Relaxed structures: HfMnAu4

Films of HfMnAu4 were cut with (110) or (101) faces. Each has the bulk's composition, and bare surfaces. The in-plane lattice was held at the bulk's, and all atoms relaxed.

The (110) surface of HfMnAu4 (P4/mmm), 9.8 Å film, spin-polarized, relaxed in PBEsol:
24
Lattice="8.6069 0 0 0 4.8873 0 0 0 20.331" pbc="T T F"
Au 1.465 0 6.527
Au 7.142 0 6.527
Hf 0 2.444 6.47
Au 2.916 2.444 6.45
Au 5.691 2.444 6.45
Mn 4.303 0 6.623
Hf 0 0 8.902
Au 1.448 2.444 8.913
Mn 4.303 2.444 8.88
Au 7.159 2.444 8.913
Au 2.932 0 9.024
Au 5.674 0 9.024
Au 2.932 2.444 11.307
Au 5.674 2.444 11.307
Au 1.448 0 11.418
Au 7.159 0 11.418
Hf 0 2.444 11.429
Mn 4.303 0 11.451
Mn 4.303 2.444 13.708
Au 1.465 2.444 13.804
Au 7.142 2.444 13.804
Hf 0 0 13.861
Au 2.916 0 13.881
Au 5.691 0 13.881

The (101) surface of HfMnAu4 (P4/mmm), 9.6 Å film, spin-polarized, relaxed in PBEsol:
18
Lattice="9.2748 0 0 0 3.4559 0 0 0 21.5966" pbc="T T F"
Au 5.147 0 6.643
Au 0.57 1.728 6.557
Hf 7.989 0 7.481
Mn 3.34 1.728 7.685
Au 1.464 0 8.647
Au 6.003 1.728 8.648
Au 8.696 1.728 9.677
Au 3.989 0 9.777
Hf 6.699 0 10.798
Mn 2.062 1.728 10.798
Au 0.135 0 11.819
Au 4.703 1.728 11.919
Au 2.66 0 12.95
Au 7.396 1.728 12.949
Mn 0.783 1.728 13.912
Hf 5.409 0 14.116
Au 8.252 0 14.954
Au 3.554 1.728 15.04
